Relaxed structures: GaAlN2

The outermost plane of Al on both faces of a (11-20) film of GaAlN2 was replaced by Sc, Y or In. The film has 20 atoms in its cell. They relaxed, at the in-plane lattice that an earlier step gave it.

A (11-20) film of GaAlN2, about 8 Å thick, relaxed in PBEsol (VASP):
20
Lattice="5.1003 0 0 0 5.4526 0 0 0 19.2921" pbc="T T F"
N 0.697 2.701 6.449
N 3.194 4.539 6.549
Al 2.461 2.9 6.72
Ga 5.011 4.361 6.679
Al 2.588 0.019 8.041
Ga 0.026 1.812 8.013
N 0.69 0.006 8.05
N 3.165 1.821 8.072
N 0.67 2.714 9.646
Al 2.579 2.745 9.646
Ga 0.014 4.543 9.646
N 3.149 4.57 9.646
N 0.69 0.006 11.242
N 3.165 1.821 11.22
Al 2.588 0.019 11.251
Ga 0.026 1.812 11.279
Al 2.461 2.9 12.572
Ga 5.011 4.361 12.613
N 3.194 4.539 12.743
N 0.697 2.701 12.843

A (11-20) film of GaAlN2, about 8 Å thick, with Sc for the outermost Al, relaxed in PBEsol (VASP):
20
Lattice="5.1003 0 0 0 5.4526 0 0 0 19.4064" pbc="T T F"
N 0.602 2.706 6.446
Sc 2.63 2.695 6.355
N 3.169 4.627 6.555
Ga 5.002 4.401 6.761
N 0.687 0.026 8.117
Al 2.585 0.02 8.115
Ga 0.015 1.837 8.089
N 3.152 1.825 8.16
N 0.666 2.741 9.703
Al 2.573 2.75 9.703
Ga 0.003 4.559 9.703
N 3.15 4.566 9.703
N 3.152 1.825 11.247
N 0.687 0.026 11.29
Al 2.585 0.02 11.291
Ga 0.015 1.837 11.318
Ga 5.002 4.401 12.645
N 3.169 4.627 12.851
N 0.602 2.706 12.96
Sc 2.63 2.695 13.051

A (11-20) film of GaAlN2, about 8 Å thick, with Y for the outermost Al, relaxed in PBEsol (VASP):
20
Lattice="5.1003 0 0 0 5.4526 0 0 0 19.4064" pbc="T T F"
Y 2.715 2.592 6.184
N 0.475 2.691 6.381
N 3.171 4.722 6.495
Ga 5 4.434 6.745
N 0.698 0.027 8.117
Al 2.597 0.015 8.117
Ga 0.017 1.844 8.09
N 3.156 1.816 8.183
N 0.673 2.746 9.703
Al 2.577 2.744 9.703
Ga 0.011 4.562 9.703
N 3.16 4.556 9.703
N 3.156 1.816 11.223
N 0.698 0.027 11.29
Al 2.597 0.015 11.29
Ga 0.017 1.844 11.316
Ga 5 4.434 12.661
N 3.171 4.722 12.911
N 0.475 2.691 13.025
Y 2.715 2.592 13.222

A (11-20) film of GaAlN2, about 8 Å thick, with In for the outermost Al, relaxed in PBEsol (VASP):
20
Lattice="5.1003 0 0 0 5.4526 0 0 0 19.4064" pbc="T T F"
N 0.441 2.67 6.395
In 2.534 2.767 6.435
N 3.212 4.748 6.486
Ga 5.009 4.436 6.717
Ga 0.036 1.81 8.091
N 0.724 5.451 8.113
Al 2.614 5.451 8.113
N 3.208 1.765 8.207
N 0.705 2.717 9.703
Al 2.599 2.726 9.703
Ga 0.037 4.534 9.703
N 3.181 4.529 9.703
N 3.208 1.765 11.199
Ga 0.036 1.81 11.316
N 0.724 5.451 11.294
Al 2.614 5.451 11.294
Ga 5.009 4.436 12.69
N 3.212 4.748 12.92
N 0.441 2.67 13.012
In 2.534 2.767 12.971
